Relaxed structures: MnCo2Si

In MnCo2Si, one Mn atom in 8 was replaced by Ca or Rh. All runs used one cell of 32 atoms, in which the atoms and the lattice relaxed.

Ca substituting for Mn in MnCo2Si (Fm-3m), 1 in 8, spin-polarized, relaxed in r2SCAN:
{"group": "Fm-3m", "cell": {"a": 11.26}, "sites": [["Ca", "4a", 0, 0, 0], ["Co", "32f", 0.1251, 0.1251, 0.3749], ["Co", "32f", 0.1298, 0.1298, 0.1298], ["Mn", "4b", 0, 0, 0.5], ["Mn", "24d", 0, 0.25, 0.25], ["Si", "8c", 0.25, 0.25, 0.25], ["Si", "24e", 0, 0, 0.2545]]}

Ca substituting for Mn in MnCo2Si (Fm-3m), 1 in 8, spin-polarized, relaxed in PBEsol:
{"group": "Fm-3m", "cell": {"a": 11.206}, "sites": [["Ca", "4a", 0, 0, 0], ["Co", "32f", 0.125, 0.125, 0.375], ["Co", "32f", 0.1299, 0.1299, 0.1299], ["Mn", "4b", 0, 0, 0.5], ["Mn", "24d", 0, 0.25, 0.25], ["Si", "8c", 0.25, 0.25, 0.25], ["Si", "24e", 0, 0, 0.2545]]}

Rh substituting for Mn in MnCo2Si (Fm-3m), 1 in 8, spin-polarized, relaxed in r2SCAN:
{"group": "Fm-3m", "cell": {"a": 11.205}, "sites": [["Co", "32f", 0.1248, 0.1248, 0.3752], ["Co", "32f", 0.1264, 0.1264, 0.1264], ["Mn", "4b", 0, 0, 0.5], ["Mn", "24d", 0, 0.25, 0.25], ["Rh", "4a", 0, 0, 0], ["Si", "8c", 0.25, 0.25, 0.25], ["Si", "24e", 0, 0, 0.2509]]}

Rh substituting for Mn in MnCo2Si (Fm-3m), 1 in 8, spin-polarized, relaxed in PBEsol:
{"group": "Fm-3m", "cell": {"a": 11.155}, "sites": [["Co", "32f", 0.1247, 0.1247, 0.3753], ["Co", "32f", 0.1269, 0.1269, 0.1269], ["Mn", "4b", 0, 0, 0.5], ["Mn", "24d", 0, 0.25, 0.25], ["Rh", "4a", 0, 0, 0], ["Si", "8c", 0.25, 0.25, 0.25], ["Si", "24e", 0, 0, 0.2502]]}
